Relaxed structures: AuAg3

Films of AuAg3 with (11-20) faces were cut to different thicknesses. Each has the bulk's composition, and bare surfaces. Indices refer to the conventional cell of the ordered crystal (R-3m). On the cubic axes of the simpler crystal in which Ag and Au aren't told apart, (11-20) is of the type {110}. The in-plane lattice was held at the bulk's, and all atoms relaxed.

AuAg3 (R-3m), relaxed in PBE (VASP):
{"group": "R-3m", "cell": {"a": 2.94, "c": 28.581}, "sites": [["Ag", "3a", 0, 0, 0], ["Ag", "6c", 0, 0, 0.2504], ["Au", "3b", 0, 0, 0.5]]}

The (11-20) surface of AuAg3 (R-3m), 4.4 Å film, relaxed in PBE (VASP):
12
Lattice="9.6769 0 0 -0.8933 5.0137 0 0 0 15.9402" pbc="T T F"
Au 4.838 0 6.545
Ag 2.223 1.208 6.545
Ag 6.561 3.806 6.545
Ag -0.447 2.507 6.557
Ag 0 0 7.97
Ag 7.023 1.291 7.97
Au 4.392 2.507 7.97
Ag 1.761 3.723 7.97
Au 4.838 0 9.395
Ag 2.223 1.208 9.396
Ag -0.447 2.507 9.383
Ag 6.561 3.806 9.396

The (11-20) surface of AuAg3 (R-3m), 5.9 Å film, relaxed in PBE (VASP):
16
Lattice="9.6769 0 0 -0.8933 5.0137 0 0 0 17.4103" pbc="T T F"
Ag 2.202 1.202 6.574
Ag -0.447 2.507 6.607
Ag 6.581 3.811 6.574
Au 4.838 0 6.686
Au 4.392 2.507 7.79
Ag 0 0 7.896
Ag 7.032 1.299 7.918
Ag 1.752 3.714 7.918
Ag 2.198 1.208 9.493
Ag -0.447 2.507 9.514
Ag 6.585 3.806 9.493
Au 4.838 0 9.621
Au 4.392 2.507 10.725
Ag 0 0 10.803
Ag 7.028 1.304 10.836
Ag 1.755 3.709 10.836

The (11-20) surface of AuAg3 (R-3m), 7.4 Å film, relaxed in PBE (VASP):
20
Lattice="9.6769 0 0 -0.8933 5.0137 0 0 0 18.8805" pbc="T T F"
Au 4.838 0 6.639
Ag 2.209 1.225 6.571
Ag -0.447 2.507 6.589
Ag 6.575 3.789 6.571
Ag 0 0 7.914
Ag 7.043 1.285 7.925
Au 4.392 2.507 7.901
Ag 1.74 3.729 7.925
Au 4.838 0 9.44
Ag 2.189 1.226 9.44
Ag -0.447 2.507 9.44
Ag 6.595 3.788 9.44
Ag 0 0 10.967
Ag 7.043 1.285 10.956
Au 4.392 2.507 10.979
Ag 1.74 3.729 10.956
Au 4.838 0 12.242
Ag 2.209 1.225 12.309
Ag -0.447 2.507 12.292
Ag 6.575 3.789 12.309

The (11-20) surface of AuAg3 (R-3m), 8.8 Å film, relaxed in PBE (VASP):
24
Lattice="9.6769 0 0 -0.8933 5.0137 0 0 0 20.3506" pbc="T T F"
Ag 2.211 1.225 6.565
Ag -0.447 2.507 6.594
Ag 6.573 3.789 6.565
Au 4.838 0 6.669
Ag 0 0 7.919
Ag 7.042 1.281 7.932
Au 4.392 2.507 7.885
Ag 1.741 3.732 7.932
Au 4.838 0 9.525
Ag 2.183 1.229 9.451
Ag -0.447 2.507 9.462
Ag 6.601 3.784 9.451
Au 4.392 2.507 10.826
Ag 0 0 10.888
Ag 7.048 1.278 10.899
Ag 1.736 3.736 10.899
Ag 2.188 1.226 12.418
Ag -0.447 2.507 12.432
Ag 6.596 3.788 12.418
Au 4.838 0 12.466
Au 4.392 2.507 13.682
Ag 0 0 13.757
Ag 7.019 1.282 13.786
Ag 1.764 3.732 13.786
